Relaxed structures: MgZn2S3

One point defect at a time was put into MgZn2S3: Mg vacancy; Zn-on-Mg antisite; S vacancy (next to 4 Zn). The perfect cell has 24 atoms. Its lattice was held, and the atoms relaxed.

A neutral Mg vacancy in MgZn2S3 (P3m1), 24-atom cell, spin-polarized, relaxed in PBEsol (VASP):
{"group": "P3m1", "cell": {"a": 7.701, "c": 9.478}, "sites": [["Mg", "3d", 0.0021, 0.501, 0.0026], ["S", "1a", 0, 0, 0.7455], ["S", "1b", "1/3", "2/3", 0.4128], ["S", "1c", "2/3", "1/3", 0.0969], ["S", "3d", 0.158, 0.3159, 0.0902], ["S", "3d", 0.3314, 0.1657, 0.4184], ["S", "3d", 0.5, 0.0001, 0.7407], ["Zn", "1b", "1/3", "2/3", 0.6599], ["Zn", "1c", "2/3", "1/3", 0.3411], ["Zn", "3d", 0.1655, 0.331, 0.3306], ["Zn", "3d", 0.3267, 0.1633, 0.6658]]}

A neutral Zn-on-Mg antisite in MgZn2S3 (P3m1), 24-atom cell, relaxed in PBEsol (VASP):
{"group": "P3m1", "cell": {"a": 7.701, "c": 9.478}, "sites": [["Mg", "3d", 0.3325, 0.1663, 0.9989], ["S", "1a", 0, 0, 0.096], ["S", "1b", "1/3", "2/3", 0.7519], ["S", "1c", "2/3", "1/3", 0.4116], ["S", "3d", 0.0093, 0.5046, 0.0896], ["S", "3d", 0.1675, 0.3349, 0.4184], ["S", "3d", 0.3343, 0.1672, 0.7403], ["Zn", "1a", 0, 0, 0.3416], ["Zn", "1b", "1/3", "2/3", 0.0009], ["Zn", "1c", "2/3", "1/3", 0.6578], ["Zn", "3d", 0.0024, 0.5012, 0.3355], ["Zn", "3d", 0.1679, 0.3358, 0.6641]]}
